Relaxed structures: SrPd4In6

Films of SrPd4In6 were cut with (001) or (100) faces. Each has the bulk's composition, and bare surfaces. Indices refer to the conventional cell of the ordered crystal (I-42m). The in-plane lattice was held at the bulk's, and all atoms relaxed.

SrPd4In6 (I-42m), relaxed in PBEsol:
{"group": "I-42m", "cell": {"a": 6.973, "c": 9.951}, "sites": [["In", "4c", 0, 0.5, 0], ["In", "8i", 0.1792, 0.1792, 0.296], ["Pd", "8i", 0.1713, 0.1713, 0.5768], ["Sr", "2a", 0, 0, 0]]}

SrPd4In6 (I-42m), relaxed in r2SCAN+D3(BJ)-ATM:
{"group": "I-42m", "cell": {"a": 7.006, "c": 9.97}, "sites": [["In", "4c", 0, 0.5, 0], ["In", "8i", 0.1781, 0.1781, 0.2971], ["Pd", "8i", 0.1731, 0.1731, 0.5776], ["Sr", "2a", 0, 0, 0]]}

The (001) surface of SrPd4In6 (I-42m), 10.0 Å film, relaxed in r2SCAN:
22
Lattice="7.0363 0 0 0 7.0363 0 0 0 22.0364" pbc="T T F"
In 1.108 1.108 6.448
In 5.928 5.928 6.448
Pd 5.794 1.242 7.931
Pd 1.242 5.794 7.931
Sr 3.518 3.518 8.095
In 3.518 0 8.406
In 0 3.518 8.406
Pd 1.268 1.268 9.286
Pd 5.768 5.768 9.286
In 5.866 1.17 10.628
In 1.17 5.866 10.628
In 2.348 2.348 11.409
In 4.688 4.688 11.409
Pd 4.786 2.25 12.751
Pd 2.25 4.786 12.751
In 3.518 0 13.63
In 0 3.518 13.63
Sr 0 0 13.942
Pd 2.276 2.276 14.106
Pd 4.76 4.76 14.106
In 4.627 2.41 15.588
In 2.41 4.627 15.588

The (001) surface of SrPd4In6 (I-42m), 10.0 Å film, relaxed in PBEsol:
22
Lattice="6.9733 0 0 0 6.9733 0 0 0 22.0364" pbc="T T F"
In 1.109 1.109 6.467
In 5.864 5.864 6.467
Pd 5.732 1.241 7.915
Pd 1.241 5.732 7.915
Sr 3.487 3.487 8.191
In 3.487 0 8.456
In 0 3.487 8.456
Pd 1.219 1.219 9.293
Pd 5.755 5.755 9.293
In 5.778 1.195 10.627
In 1.195 5.778 10.627
In 2.291 2.291 11.41
In 4.682 4.682 11.41
Pd 4.705 2.268 12.743
Pd 2.268 4.705 12.743
In 3.487 0 13.58
In 0 3.487 13.58
Sr 0 0 13.846
Pd 2.245 2.245 14.121
Pd 4.728 4.728 14.121
In 4.596 2.377 15.57
In 2.377 4.596 15.57

The (001) surface of SrPd4In6 (I-42m), 10.0 Å film, relaxed in r2SCAN+D3(BJ)-ATM:
22
Lattice="7.0061 0 0 0 7.0061 0 0 0 22.0364" pbc="T T F"
In 1.112 1.112 6.453
In 5.894 5.894 6.453
Pd 5.766 1.24 7.927
Pd 1.24 5.766 7.927
Sr 3.503 3.503 8.109
In 3.503 0 8.435
In 0 3.503 8.435
Pd 1.256 1.256 9.293
Pd 5.75 5.75 9.293
In 5.834 1.172 10.628
In 1.172 5.834 10.628
In 2.331 2.331 11.408
In 4.675 4.675 11.408
Pd 4.759 2.247 12.744
Pd 2.247 4.759 12.744
In 3.503 0 13.601
In 0 3.503 13.601
Sr 0 0 13.928
Pd 2.263 2.263 14.11
Pd 4.743 4.743 14.11
In 4.615 2.391 15.584
In 2.391 4.615 15.584

The (100) surface of SrPd4In6 (I-42m), 10.5 Å film, relaxed in r2SCAN:
33
Lattice="10.0018 0 0 0 7.0363 0 0 0 22.4719" pbc="T T F"
In 1.971 2.181 6.566
In 8.031 4.855 6.566
Pd 9.168 2.383 6.687
Pd 0.834 4.653 6.687
In 0 0 7.569
In 5.001 0 7.581
Sr 5.001 3.518 7.608
Pd 0.724 2.235 9.003
Pd 9.278 4.801 9.003
In 7.947 2.308 9.071
In 2.054 4.729 9.071
In 3.003 1.246 9.953
Pd 5.757 1.229 9.995
Pd 4.245 5.808 9.995
In 6.998 5.79 9.953
Sr 0 0 11.236
In 0 3.518 11.236
In 5.001 3.518 11.236
Pd 4.245 1.229 12.477
In 6.998 1.246 12.518
In 3.003 5.79 12.518
Pd 5.757 5.808 12.477
In 2.054 2.308 13.401
In 7.947 4.729 13.401
Pd 9.278 2.235 13.469
Pd 0.724 4.801 13.469
In 0 0 14.903
In 5.001 0 14.891
Sr 5.001 3.518 14.863
Pd 0.834 2.383 15.785
Pd 9.168 4.653 15.785
In 8.031 2.181 15.906
In 1.971 4.855 15.906

The (100) surface of SrPd4In6 (I-42m), 10.5 Å film, relaxed in PBEsol:
33
Lattice="9.9513 0 0 0 6.9733 0 0 0 22.4719" pbc="T T F"
In 2.002 2.142 6.616
In 7.949 4.832 6.616
Pd 9.12 2.382 6.736
Pd 0.832 4.592 6.736
In 0 0 7.601
In 4.976 0 7.59
Sr 4.976 3.487 7.692
Pd 0.715 2.231 9.009
Pd 9.236 4.742 9.009
In 7.901 2.27 9.108
In 2.05 4.703 9.108
In 2.972 1.241 9.964
Pd 5.715 1.203 10.013
In 6.979 5.732 9.964
Pd 4.237 5.771 10.013
Sr 0 0 11.236
In 0 3.487 11.236
In 4.976 3.487 11.236
Pd 4.237 1.203 12.459
In 6.979 1.241 12.508
In 2.972 5.732 12.508
Pd 5.715 5.771 12.459
In 2.05 2.27 13.363
In 7.901 4.703 13.363
Pd 9.236 2.231 13.463
Pd 0.715 4.742 13.463
Sr 4.976 3.487 14.78
In 0 0 14.871
In 4.976 0 14.882
Pd 0.832 2.382 15.736
Pd 9.12 4.592 15.736
In 7.949 2.142 15.856
In 2.002 4.832 15.856

The (100) surface of SrPd4In6 (I-42m), 10.5 Å film, relaxed in r2SCAN+D3(BJ)-ATM:
33
Lattice="9.9701 0 0 0 7.0061 0 0 0 22.4719" pbc="T T F"
In 1.98 2.152 6.585
In 7.99 4.854 6.585
Pd 9.128 2.379 6.703
Pd 0.842 4.627 6.703
In 0 0 7.581
In 4.985 0 7.58
Sr 4.985 3.503 7.621
Pd 0.722 2.226 9.009
Pd 9.248 4.78 9.009
In 7.921 2.297 9.089
In 2.049 4.709 9.089
In 2.991 1.242 9.962
Pd 5.736 1.222 9.996
Pd 4.234 5.784 9.996
In 6.98 5.764 9.962
Sr 0 0 11.236
In 0 3.503 11.236
In 4.985 3.503 11.236
Pd 4.234 1.222 12.475
In 6.98 1.242 12.51
In 2.991 5.764 12.51
Pd 5.736 5.784 12.475
In 2.049 2.297 13.383
In 7.921 4.709 13.383
Pd 9.248 2.226 13.463
Pd 0.722 4.78 13.463
In 0 0 14.891
In 4.985 0 14.892
Sr 4.985 3.503 14.851
Pd 0.842 2.379 15.769
Pd 9.128 4.627 15.769
In 7.99 2.152 15.886
In 1.98 4.854 15.886
